Relaxed structures: SnGe4SSe4

In SnGe4SSe4, one Sn atom in 4 was replaced by Al or Pb. All runs used one cell of 40 atoms, in which the atoms and the lattice relaxed.

SnGe4SSe4 (R3m), relaxed in PBEsol:
{"group": "R3m", "cell": {"a": 3.939, "c": 49.769}, "sites": [["Ge", "3a", 0, 0, 0.1976], ["Ge", "3a", 0, 0, 0.3994], ["Ge", "3a", 0, 0, 0.5967], ["Ge", "3a", 0, 0, 0.7985], ["S", "3a", 0, 0, 0.2989], ["Se", "3a", 0, 0, 0.1039], ["Se", "3a", 0, 0, 0.5029], ["Se", "3a", 0, 0, 0.7048], ["Se", "3a", 0, 0, 0.902], ["Sn", "3a", 0, 0, 0.9953]]}

SnGe4SSe4 (R3m), relaxed in HSE06:
{"group": "R3m", "cell": {"a": 3.944, "c": 53.133}, "sites": [["Ge", "3a", 0, 0, 0.196], ["Ge", "3a", 0, 0, 0.3985], ["Ge", "3a", 0, 0, 0.5949], ["Ge", "3a", 0, 0, 0.7972], ["S", "3a", 0, 0, 0.3005], ["Se", "3a", 0, 0, 0.1053], ["Se", "3a", 0, 0, 0.5041], ["Se", "3a", 0, 0, 0.7066], ["Se", "3a", 0, 0, 0.903], ["Sn", "3a", 0, 0, 0.9939]]}

Al substituting for Sn in SnGe4SSe4 (R3m), 1 in 4, relaxed in PBEsol:
{"group": "R3m", "cell": {"a": 7.831, "c": 50.789}, "sites": [["Al", "3a", 0, 0, 0.9595], ["Ge", "3a", 0, 0, 0.1967], ["Ge", "3a", 0, 0, 0.3996], ["Ge", "3a", 0, 0, 0.5981], ["Ge", "3a", 0, 0, 0.7983], ["Ge", "9b", 0.1684, 0.3368, 0.1319], ["Ge", "9b", 0.1684, 0.3369, 0.7336], ["Ge", "9b", 0.1693, 0.3387, 0.531], ["Ge", "9b", 0.1804, 0.3607, 0.93], ["S", "3a", 0, 0, 0.2981], ["S", "9b", 0.1683, 0.3366, 0.6353], ["Se", "3a", 0, 0, 0.1045], ["Se", "3a", 0, 0, 0.5038], ["Se", "3a", 0, 0, 0.7053], ["Se", "3a", 0, 0, 0.9043], ["Se", "9b", 0.0046, 0.5023, 0.7063], ["Se", "9b", 0.1667, 0.3334, 0.438], ["Se", "9b", 0.1668, 0.3336, 0.8367], ["Se", "9b", 0.1687, 0.3374, 0.2357], ["Sn", "9b", 0.0086, 0.5043, 0.9987]]}

Pb substituting for Sn in SnGe4SSe4 (R3m), 1 in 4, relaxed in PBEsol:
{"group": "R3m", "cell": {"a": 7.888, "c": 49.862}, "sites": [["Ge", "3a", 0, 0, 0.1976], ["Ge", "3a", 0, 0, 0.4002], ["Ge", "3a", 0, 0, 0.5966], ["Ge", "3a", 0, 0, 0.7987], ["Ge", "9b", 0.0004, 0.5002, 0.7986], ["Ge", "9b", 0.001, 0.5005, 0.3997], ["Ge", "9b", 0.1668, 0.3336, 0.5308], ["Ge", "9b", 0.1674, 0.3347, 0.9296], ["Pb", "3a", 0, 0, 0.996], ["S", "3a", 0, 0, 0.2986], ["S", "9b", 0.0094, 0.5047, 0.2982], ["Se", "3a", 0, 0, 0.1041], ["Se", "3a", 0, 0, 0.503], ["Se", "3a", 0, 0, 0.7049], ["Se", "3a", 0, 0, 0.902], ["Se", "9b", 0.0001, 0.5001, 0.5029], ["Se", "9b", 0.0016, 0.5008, 0.9017], ["Se", "9b", 0.1667, 0.3335, 0.4374], ["Se", "9b", 0.167, 0.334, 0.0389], ["Sn", "9b", 0.1671, 0.3342, 0.3283]]}

Pb substituting for Sn in SnGe4SSe4 (R3m), 1 in 4, relaxed in HSE06:
{"group": "R3m", "cell": {"a": 7.899, "c": 53.155}, "sites": [["Ge", "3a", 0, 0, 0.1959], ["Ge", "3a", 0, 0, 0.3988], ["Ge", "3a", 0, 0, 0.5949], ["Ge", "3a", 0, 0, 0.7973], ["Ge", "9b", 0.0001, 0.5, 0.7974], ["Ge", "9b", 0.0018, 0.5009, 0.399], ["Ge", "9b", 0.167, 0.3339, 0.5293], ["Ge", "9b", 0.1672, 0.3344, 0.9279], ["Pb", "3a", 0, 0, 0.9956], ["S", "3a", 0, 0, 0.299], ["S", "9b", 0.0087, 0.5044, 0.3001], ["Se", "3a", 0, 0, 0.1055], ["Se", "3a", 0, 0, 0.5041], ["Se", "3a", 0, 0, 0.7064], ["Se", "3a", 0, 0, 0.9025], ["Se", "9b", 0.0002, 0.5001, 0.5041], ["Se", "9b", 0.0006, 0.5003, 0.1055], ["Se", "9b", 0.0012, 0.5006, 0.9028], ["Se", "9b", 0.0023, 0.5011, 0.7074], ["Sn", "9b", 0.0001, 0.5, 0.9931]]}
